Relaxed structures: MgHgS2

In MgHgS2, one S atom in 16 was replaced by Cl, As or Br. All runs used one cell of 32 atoms, in which the atoms and the lattice relaxed.

MgHgS2 (I-42d), relaxed in r2SCAN+rVV10:
{"group": "I-42d", "cell": {"a": 5.748, "c": 11.59}, "sites": [["Hg", "4b", 0, 0, 0.5], ["Mg", "4a", 0, 0, 0], ["S", "8d", 0.2317, 0.75, 0.125]]}

MgHgS2 (I-42d), relaxed in HSE12:
{"group": "I-42d", "cell": {"a": 5.759, "c": 11.622}, "sites": [["Hg", "4b", 0, 0, 0.5], ["Mg", "4a", 0, 0, 0], ["S", "8d", 0.2332, 0.75, 0.125]]}

Cl substituting for S in MgHgS2 (I-42d), 1 in 16, relaxed in r2SCAN:
32
Lattice="5.8143 5.8295 -0.0067 -5.8143 5.8295 0.0067 -0.0137 5.8295 11.6887" pbc="T T T"
Mg 5.8 5.851 0.012
S -1.336 7.339 1.422
S 1.291 10.152 1.432
S 1.326 4.398 1.458
S 4.496 7.32 1.481
Hg -2.615 5.504 2.565
Mg 0.01 2.957 2.916
Hg 2.883 5.884 2.876
Mg -0.012 8.734 2.951
S -1.51 10.085 4.348
S -1.408 4.256 4.421
S 1.448 7.407 4.382
Cl -4.366 7.478 4.388
Mg 2.909 8.734 5.812
Hg 0.014 5.884 5.888
Mg -2.927 8.787 5.854
Hg -0.302 11.334 6.205
S -1.599 7.32 7.282
S -4.244 10.227 7.312
S 1.606 10.152 7.331
S -1.581 13.168 7.347
Mg 2.912 11.68 8.744
Hg -0.039 8.724 8.821
Mg -2.938 11.696 8.791
Hg 0.016 14.632 8.812
S -1.466 10.352 10.229
S 4.349 10.357 10.223
S 1.459 13.009 10.201
S 1.425 7.179 10.251
Hg -2.893 8.724 11.638
Hg 2.867 8.802 11.639
Mg 0.007 11.696 11.667

Cl substituting for S in MgHgS2 (I-42d), 1 in 16, relaxed in PBEsol:
32
Lattice="5.7675 5.7848 -0.0058 -5.7675 5.7848 0.0058 -0.0117 5.7848 11.672" pbc="T T T"
Mg 5.749 5.808 0.007
S -1.347 7.287 1.419
S 1.302 10.08 1.431
S 1.338 4.361 1.455
S 4.438 7.265 1.478
Hg -2.588 5.469 2.58
Mg 0.013 2.932 2.913
Hg 2.86 5.837 2.871
Mg -0.006 8.664 2.945
S -1.496 10.027 4.338
S -1.396 4.242 4.418
S 1.437 7.326 4.376
Cl -4.33 7.384 4.381
Mg -2.905 8.716 5.844
Mg 2.881 8.664 5.806
Hg 0.015 5.837 5.88
Hg -0.305 11.253 6.176
S -1.563 7.265 7.273
S -4.23 10.146 7.302
S 1.573 10.08 7.32
S -1.546 13.072 7.338
Mg 2.893 11.592 8.738
Hg -0.037 8.668 8.797
Mg -2.912 11.605 8.776
Hg 0.025 14.512 8.802
S 1.409 7.146 10.227
S 4.315 10.248 10.209
S -1.452 10.253 10.214
S 1.454 12.931 10.196
Hg -2.867 8.668 11.632
Hg 2.839 8.727 11.621
Mg 0.008 11.605 11.653

Cl substituting for S in MgHgS2 (I-42d), 1 in 16, relaxed in r2SCAN+rVV10:
32
Lattice="5.7872 5.7991 -0.004 -5.7872 5.7991 0.004 -0.0081 5.7991 11.641" pbc="T T T"
Mg 5.771 5.824 0.016
S -1.335 7.306 1.416
S 1.282 10.101 1.429
S 1.316 4.369 1.453
S 4.472 7.287 1.478
Hg -2.602 5.475 2.566
Mg 0.017 2.93 2.913
Hg 2.863 5.855 2.856
Mg -0.014 8.688 2.94
S -1.512 10.034 4.322
S -1.388 4.234 4.411
Cl -4.343 7.4 4.368
S 1.444 7.37 4.364
Mg -2.917 8.729 5.82
Mg 2.901 8.688 5.789
Hg 0.025 5.855 5.873
Hg -0.297 11.274 6.167
S -1.585 7.287 7.251
S 1.605 10.101 7.3
S -4.216 10.168 7.28
S -1.564 13.105 7.317
Mg -2.918 11.637 8.749
Mg 2.903 11.623 8.709
Hg -0.032 8.688 8.782
Hg 0.022 14.554 8.783
S 1.421 7.142 10.205
S -1.454 10.302 10.187
S 4.333 10.307 10.183
S 1.459 12.942 10.165
Hg -2.876 8.688 11.592
Hg 2.858 8.755 11.587
Mg 0.01 11.637 11.625

As substituting for S in MgHgS2 (I-42d), 1 in 16, spin-polarized, relaxed in r2SCAN:
32
Lattice="5.7092 5.7623 0.0027 -5.7092 5.7623 -0.0027 0.0056 5.7623 11.8799" pbc="T T T"
Mg 0.009 11.481 0.011
Hg -2.781 8.637 0.055
S 1.363 4.396 1.42
S 4.352 7.167 1.447
S -1.324 7.14 1.494
S 1.32 9.991 1.453
Mg -0.119 3.025 2.761
Hg 2.877 5.735 3.028
Hg -3.1 5.817 2.98
Mg -0.023 8.596 2.969
S -1.472 4.227 4.416
S 1.429 7.293 4.456
As -4.28 7.511 4.453
S -1.378 9.989 4.493
Hg -0.018 5.735 5.884
Mg 2.882 8.596 5.943
Hg 0.25 11.579 5.928
Mg -2.732 8.788 6.147
S -1.526 12.903 7.414
S -1.493 7.167 7.464
S 1.539 9.991 7.458
S -4.213 10.159 7.488
Mg 2.85 11.481 8.9
Hg -0.07 14.4 8.854
Hg 0.023 8.574 8.99
Mg -2.851 11.551 8.96
S 1.403 12.854 10.313
S -1.422 10.168 10.394
S 4.287 10.184 10.397
S 1.462 7.092 10.479
Mg 0.006 11.551 11.829
Hg 2.841 14.336 11.801

As substituting for S in MgHgS2 (I-42d), 1 in 16, spin-polarized, relaxed in PBEsol:
32
Lattice="5.669 5.7134 -0.001 -5.669 5.7134 0.001 -0.0021 5.7134 11.8612" pbc="T T T"
Mg 0.009 11.379 0.014
Hg -2.767 8.562 0.053
S 1.374 4.362 1.416
S 4.3 7.1 1.444
S -1.332 7.077 1.492
S 1.331 9.906 1.457
Mg -0.116 3 2.752
Hg 2.852 5.691 3.019
Hg -3.053 5.763 2.976
Mg -0.029 8.527 2.967
S -1.459 4.21 4.408
S 1.416 7.217 4.448
As -4.253 7.434 4.449
S -1.377 9.924 4.489
Hg -0.019 5.691 5.876
Mg 2.862 8.527 5.928
Hg 0.217 11.477 5.92
Mg -2.72 8.713 6.145
S 1.502 9.906 7.439
S -1.504 12.79 7.404
S -1.467 7.1 7.451
S -4.21 10.075 7.48
Hg -0.069 14.276 8.844
Mg 2.824 11.379 8.881
Hg 0.016 8.506 8.966
Mg -2.84 11.456 8.953
S 1.392 12.764 10.294
S -1.419 10.061 10.379
S 4.25 10.074 10.378
S 1.438 7.05 10.463
Mg 0.002 11.456 11.805
Hg 2.815 14.219 11.79

As substituting for S in MgHgS2 (I-42d), 1 in 16, spin-polarized, relaxed in r2SCAN+rVV10:
32
Lattice="5.6757 5.7325 0.0022 -5.6757 5.7325 -0.0022 0.0046 5.7325 11.8507" pbc="T T T"
Mg 0.014 11.418 0.012
Hg -2.756 8.596 0.065
S 1.361 4.383 1.416
S 4.328 7.124 1.445
S 1.314 9.929 1.448
S -1.321 7.092 1.499
Mg -0.124 3.021 2.745
Hg 2.867 5.702 3.03
Hg -3.106 5.792 2.974
Mg -0.026 8.547 2.963
S -1.477 4.21 4.397
S 1.421 7.254 4.445
As -4.255 7.499 4.442
S -1.358 9.942 4.49
Hg -0.026 5.702 5.859
Mg 2.867 8.547 5.926
Hg 0.271 11.524 5.913
Mg -2.71 8.753 6.142
S -1.487 7.124 7.444
S 1.528 9.929 7.441
S -1.514 12.825 7.388
S -4.195 10.115 7.471
Hg -0.079 14.329 8.822
Mg 2.827 11.418 8.877
Mg -2.834 11.494 8.94
Hg 0.02 8.518 8.972
S 1.386 12.79 10.28
S -1.415 10.111 10.369
S 4.261 10.132 10.371
S 1.46 7.058 10.46
Mg 0.004 11.494 11.797
Hg 2.826 14.251 11.768

As substituting for S in MgHgS2 (I-42d), 1 in 16, spin-polarized, relaxed in HSE06 (doubtful):
32
Lattice="5.7087 5.7951 -0.0017 -5.7087 5.7951 0.0017 -0.0034 5.7951 11.8251" pbc="T T T"
Hg -2.796 8.683 0.042
Mg 0.002 11.553 0.007
S 1.387 4.436 1.413
S 1.299 10.029 1.424
S -1.346 7.178 1.483
S 4.374 7.228 1.457
Mg -0.099 3.085 2.756
Hg -3.097 5.809 2.92
Hg 2.893 5.788 3.016
Mg -0.037 8.639 2.955
S -1.478 4.259 4.399
S 1.426 7.328 4.434
As -4.283 7.483 4.436
S -1.379 10.054 4.471
Hg -0.041 5.788 5.852
Mg 2.889 8.639 5.913
Hg 0.241 11.604 5.95
Mg -2.758 8.88 6.114
S -1.522 7.228 7.411
S 1.553 10.029 7.444
S -1.511 12.973 7.387
S -4.244 10.231 7.457
Hg -0.061 14.478 8.827
Hg 0.003 8.625 8.934
Mg -2.858 11.617 8.918
Mg 2.85 11.553 8.86
S -1.43 10.216 10.347
S 4.279 10.23 10.346
S 1.407 12.934 10.277
S 1.442 7.139 10.417
Mg -0.003 11.617 11.777
Hg 2.845 14.42 11.759

As substituting for S in MgHgS2 (I-42d), 1 in 16, spin-polarized, relaxed in HSE12 (doubtful):
32
Lattice="5.6979 5.7857 -0.0042 -5.6979 5.7857 0.0042 -0.0087 5.7857 11.8056" pbc="T T T"
Hg -2.789 8.669 0.044
Mg 0.003 11.535 0.009
S 1.388 4.43 1.409
S 1.298 10.012 1.421
S -1.342 7.165 1.479
S 4.368 7.218 1.454
Mg -0.094 3.083 2.752
Hg -3.084 5.792 2.918
Mg -0.038 8.625 2.949
Hg 2.887 5.784 3.008
S -1.474 4.251 4.393
S 1.421 7.317 4.426
As -4.277 7.46 4.43
S -1.381 10.037 4.463
Hg -0.045 5.784 5.844
Mg 2.881 8.625 5.903
Hg 0.228 11.578 5.938
Mg -2.761 8.869 6.105
S -1.525 7.218 7.398
S 1.545 10.012 7.431
S -4.243 10.216 7.448
S -1.514 12.951 7.377
Mg 2.84 11.535 8.843
Hg -0.066 14.455 8.813
Hg -0.001 8.612 8.918
Mg -2.858 11.6 8.906
S -1.432 10.198 10.331
S 4.266 10.214 10.327
S 1.401 12.914 10.257
S 1.433 7.129 10.4
Hg 2.835 14.398 11.739
Mg -0.006 11.6 11.756

Br substituting for S in MgHgS2 (I-42d), 1 in 16, relaxed in r2SCAN:
32
Lattice="5.8263 5.8335 -0.0022 -5.8263 5.8335 0.0022 -0.0045 5.8335 11.7212" pbc="T T T"
Mg 5.807 5.85 0.016
S 1.332 4.418 1.45
S -1.325 7.347 1.418
S 1.291 10.148 1.421
S 4.477 7.32 1.463
Hg -2.623 5.508 2.536
Mg -0.049 2.999 2.86
Hg 2.893 5.88 2.906
Mg -0.007 8.742 2.96
S -1.424 4.269 4.421
Br -4.371 7.373 4.397
S 1.455 7.417 4.395
S -1.493 10.102 4.371
Mg 2.917 8.742 5.83
Hg 0.016 5.88 5.884
Mg -2.868 8.833 5.932
Hg -0.294 11.341 6.256
S -1.567 7.32 7.327
S -4.249 10.251 7.342
S 1.619 10.148 7.369
S -1.592 13.18 7.374
Mg -2.939 11.71 8.827
Mg 2.929 11.684 8.772
Hg 0.013 14.647 8.823
Hg -0.016 8.724 8.872
S 1.46 13.019 10.207
S 1.445 7.185 10.304
S -1.461 10.359 10.257
S 4.366 10.363 10.254
Hg -2.905 8.724 11.641
Hg 2.892 8.814 11.688
Mg 0.018 11.71 11.686

Br substituting for S in MgHgS2 (I-42d), 1 in 16, relaxed in PBEsol:
32
Lattice="5.7781 5.7905 -0.0021 -5.7781 5.7905 0.0021 -0.0043 5.7905 11.7011" pbc="T T T"
Mg 5.758 5.806 0.011
S 1.347 4.383 1.446
S -1.336 7.294 1.415
S 1.306 10.079 1.421
S 4.421 7.264 1.46
Hg -2.604 5.485 2.568
Mg -0.049 2.981 2.852
Hg 2.868 5.837 2.899
Mg -0.002 8.675 2.95
S -1.411 4.256 4.42
Br -4.335 7.289 4.39
S 1.443 7.339 4.387
S -1.481 10.046 4.357
Mg 2.888 8.675 5.824
Hg 0.018 5.837 5.876
Mg -2.843 8.771 5.925
Hg -0.288 11.275 6.209
S -1.535 7.264 7.315
S -4.24 10.173 7.331
S 1.58 10.079 7.354
S -1.557 13.085 7.362
Hg -0.017 8.669 8.842
Mg -2.913 11.62 8.81
Mg 2.906 11.597 8.762
Hg 0.019 14.528 8.812
S -1.448 10.26 10.239
S 4.33 10.257 10.237
S 1.454 12.943 10.2
S 1.427 7.153 10.276
Hg -2.879 8.669 11.636
Hg 2.863 8.737 11.664
Mg 0.016 11.62 11.668

Br substituting for S in MgHgS2 (I-42d), 1 in 16, relaxed in r2SCAN+rVV10:
32
Lattice="5.7992 5.8042 -0.0008 -5.7992 5.8042 0.0008 -0.0017 5.8042 11.673" pbc="T T T"
Mg 5.779 5.824 0.021
S 1.324 4.393 1.445
S -1.322 7.316 1.411
S 1.282 10.095 1.415
S 4.454 7.289 1.459
Hg -2.606 5.475 2.526
Mg -0.041 2.976 2.858
Hg 2.876 5.852 2.888
Mg -0.009 8.698 2.949
S -1.493 10.053 4.346
S -1.408 4.249 4.409
Br -4.35 7.305 4.378
S 1.449 7.38 4.377
Mg 2.908 8.698 5.805
Hg 0.022 5.852 5.866
Mg -2.86 8.78 5.898
Hg -0.295 11.28 6.229
S -1.555 7.289 7.295
S 1.616 10.095 7.339
S -4.225 10.197 7.31
S -1.579 13.121 7.344
Mg 2.919 11.628 8.733
Hg -0.012 8.686 8.835
Mg -2.922 11.654 8.787
Hg 0.015 14.576 8.791
S -1.451 10.31 10.214
S 4.348 10.316 10.213
S 1.457 12.954 10.166
S 1.44 7.15 10.262
Hg -2.891 8.686 11.593
Hg 2.881 8.771 11.636
Mg 0.02 11.654 11.641
